Relaxed structures: Sn4S5Se3

In Sn4S5Se3, one Se atom in 6 (site 1 of 3) was replaced by Sb or I. All runs used one cell of 24 atoms, in which the atoms and the lattice relaxed.

Sb substituting for Se (site 1 of 3) in Sn4S5Se3 (P1), 1 in 6, spin-polarized, relaxed in PBE+D3(BJ) (GPAW):
24
Lattice="-1.6285 -3.7275 6.1813 -1.6274 3.7274 6.1815 -10.7671 1.862 -6.0154" pbc="T T T"
Sn -9.945 1.888 -3.597
Se -8.953 1.816 -1.023
Sn -11.073 -0.002 -0.561
Sn -10.768 3.726 -0.478
Sn -4.529 1.855 -0.053
S -3.385 -0.002 1.348
S -6.498 1.869 1.624
Sb -9.316 0.004 1.772
Se -9.69 3.73 1.983
Sn -11.571 1.838 2.584
Sn -5.342 0 3.023
Sn -5.341 3.724 3.027
S -0.902 1.866 3.112
S -4.197 -1.863 4.43
S -4.203 1.859 4.427
Se -7.496 0 4.663
Se -7.478 3.724 4.685
Se -10.58 1.905 5.157
Sn -6.153 1.868 6.127
S -1.81 0.098 6.171
S -1.81 3.632 6.172
S -5.014 -0.002 7.514
S -8.119 1.854 7.804
S -2.516 1.865 9.181

I substituting for Se (site 1 of 3) in Sn4S5Se3 (P1), 1 in 6, relaxed in PBE+D3(BJ) (GPAW):
24
Lattice="-1.5887 -3.7615 6.3112 -1.5807 3.7358 6.2979 -10.7857 1.8739 -6.22" pbc="T T T"
Sn -10.098 1.801 -3.794
Se -5.788 -0.01 -1.477
Se -8.989 1.843 -1.321
Sn -10.888 -0.009 -0.764
Sn -10.785 3.74 -0.659
S -0.12 0.022 -0.037
Sn -4.484 1.866 -0.018
S -3.339 -0.004 1.382
S -6.41 -1.894 1.72
S -6.411 1.875 1.717
Se -9.771 3.735 1.842
I -9.435 -0.017 1.905
Sn -11.677 1.921 2.506
Sn -5.274 -0.011 3.118
S -0.894 1.869 3.084
Sn -5.261 3.738 3.114
S -4.141 -1.885 4.536
S -4.123 1.858 4.528
Se -7.374 -0.012 4.849
Se -10.574 1.872 4.987
S -1.702 -0.019 6.26
Sn -6.056 1.859 6.29
S -4.917 -0.025 7.684
S -2.611 1.86 9.364
